Relaxed structures: SrTiO3

In SrTiO3, one Ti atom in 8 was replaced by Si or Lu. All runs used one cell of 40 atoms, in which the atoms and the lattice relaxed.

Si substituting for Ti in SrTiO3 (Pm-3m), 1 in 8, relaxed in r2SCAN (our DFT code):
{"group": "Pm-3m", "cell": {"a": 7.754}, "sites": [["O", "6e", 0, 0, 0.2376], ["O", "6f", 0.2492, 0.5, 0.5], ["O", "12h", 0, 0.2488, 0.5], ["Si", "1a", 0, 0, 0], ["Sr", "8g", 0.2472, 0.2472, 0.2472], ["Ti", "1b", 0.5, 0.5, 0.5], ["Ti", "3c", 0, 0.5, 0.5], ["Ti", "3d", 0, 0, 0.5]]}

Si substituting for Ti in SrTiO3 (Pm-3m), 1 in 8, relaxed in PBEsol (our DFT code):
{"group": "Pm-3m", "cell": {"a": 7.725}, "sites": [["O", "6e", 0, 0, 0.2382], ["O", "6f", 0.2493, 0.5, 0.5], ["O", "12h", 0, 0.2489, 0.5], ["Si", "1a", 0, 0, 0], ["Sr", "8g", 0.2474, 0.2474, 0.2474], ["Ti", "1b", 0.5, 0.5, 0.5], ["Ti", "3c", 0, 0.5, 0.5], ["Ti", "3d", 0, 0, 0.5]]}

Si substituting for Ti in SrTiO3 (Pm-3m), 1 in 8, relaxed in optB88-vdW (CP2K):
{"group": "Pm-3m", "cell": {"a": 7.811}, "sites": [["O", "6e", 0, 0, 0.2379], ["O", "6f", 0.2492, 0.5, 0.5], ["O", "12h", 0, 0.2488, 0.5], ["Si", "1a", 0, 0, 0], ["Sr", "8g", 0.2475, 0.2475, 0.2475], ["Ti", "1b", 0.5, 0.5, 0.5], ["Ti", "3c", 0, 0.5, 0.5], ["Ti", "3d", 0, 0, 0.5]]}

Lu substituting for Ti in SrTiO3 (Pm-3m), 1 in 8, relaxed in r2SCAN (our DFT code):
{"group": "Pm-3m", "cell": {"a": 7.904}, "sites": [["Lu", "1a", 0, 0, 0], ["O", "6e", 0, 0, 0.2644], ["O", "6f", 0.2511, 0.5, 0.5], ["O", "12h", 0, 0.2525, 0.5], ["Sr", "8g", 0.253, 0.253, 0.253], ["Ti", "1b", 0.5, 0.5, 0.5], ["Ti", "3c", 0, 0.5, 0.5], ["Ti", "3d", 0, 0, 0.5]]}

Lu substituting for Ti in SrTiO3 (Pm-3m), 1 in 8, relaxed in PBEsol (our DFT code):
{"group": "Pm-3m", "cell": {"a": 7.871}, "sites": [["Lu", "1a", 0, 0, 0], ["O", "6e", 0, 0, 0.2642], ["O", "6f", 0.2511, 0.5, 0.5], ["O", "12h", 0, 0.2524, 0.5], ["Sr", "8g", 0.2532, 0.2532, 0.2532], ["Ti", "1b", 0.5, 0.5, 0.5], ["Ti", "3c", 0, 0.5, 0.5], ["Ti", "3d", 0, 0, 0.5]]}
